Relaxed structures: MgCd3

The outermost plane of Cd on both faces of a (111) film of MgCd3 was replaced by Zn, Pd or In. The film has 16 atoms in its cell. They relaxed, at the in-plane lattice that an earlier step gave it.

A (111) film of MgCd3, about 10 Å thick, relaxed in PBE (VASP):
16
Lattice="6.3013 0 0 -3.1507 5.4571 0 0 0 20.7175" pbc="T T F"
Cd 0 1.816 6.332
Cd -1.578 4.549 6.332
Cd 1.578 4.549 6.332
Mg 3.151 1.819 6.482
Cd 1.57 0.906 9.037
Cd 4.732 0.906 9.037
Mg 0 3.638 9.041
Cd 3.151 3.645 9.037
Mg 0 0 11.677
Cd -1.57 2.732 11.68
Cd 1.57 2.732 11.68
Cd 0 5.45 11.68
Mg 3.151 1.819 14.235
Cd 0 1.822 14.385
Cd -1.573 4.546 14.385
Cd 1.573 4.546 14.385

A (111) film of MgCd3, about 10 Å thick, with Zn for the outermost Cd, relaxed in PBE (VASP):
16
Lattice="6.3013 0 0 -3.1507 5.4571 0 0 0 21.0535" pbc="T T F"
Mg 3.151 1.819 6.653
Zn 0 1.998 6.849
Zn -1.42 4.458 6.849
Zn 1.42 4.458 6.849
Cd 1.578 0.911 9.176
Cd 4.724 0.911 9.176
Cd 3.151 3.635 9.176
Mg 0 3.638 9.362
Mg 0 0 11.692
Cd 3.151 0.003 11.877
Cd 1.578 2.727 11.877
Cd 4.724 2.727 11.877
Zn 0 1.64 14.204
Zn -1.73 4.637 14.204
Zn 1.73 4.637 14.204
Mg 3.151 1.819 14.4

A (111) film of MgCd3, about 10 Å thick, with Pd for the outermost Cd, relaxed in PBE (VASP):
16
Lattice="6.3013 0 0 -3.1507 5.4571 0 0 0 21.0535" pbc="T T F"
Mg 3.151 1.819 6.85
Pd 0 1.877 7.187
Pd -1.525 4.519 7.187
Pd 1.525 4.519 7.187
Mg 0 3.638 9.125
Cd 1.556 0.898 9.293
Cd 4.746 0.898 9.293
Cd 3.151 3.661 9.293
Cd -1.556 2.74 11.76
Cd 1.556 2.74 11.76
Cd 0 5.434 11.76
Mg 0 0 11.928
Pd 0 1.761 13.866
Pd -1.625 4.576 13.866
Pd 1.625 4.576 13.866
Mg 3.151 1.819 14.203

A (111) film of MgCd3, about 10 Å thick, with In for the outermost Cd, relaxed in PBE (VASP):
16
Lattice="6.3013 0 0 -3.1507 5.4571 0 0 0 21.0535" pbc="T T F"
In 0 1.828 6.508
In -1.567 4.543 6.508
In 1.567 4.543 6.508
Mg 3.151 1.819 6.734
Cd 1.574 0.909 9.252
Cd 4.727 0.909 9.252
Mg 0 3.638 9.258
Cd 3.151 3.639 9.252
Mg 0 0 11.795
Cd -1.574 2.729 11.802
Cd 1.574 2.729 11.802
Cd 0 5.456 11.802
Mg 3.151 1.819 14.319
In 0 1.81 14.545
In -1.583 4.552 14.545
In 1.583 4.552 14.545
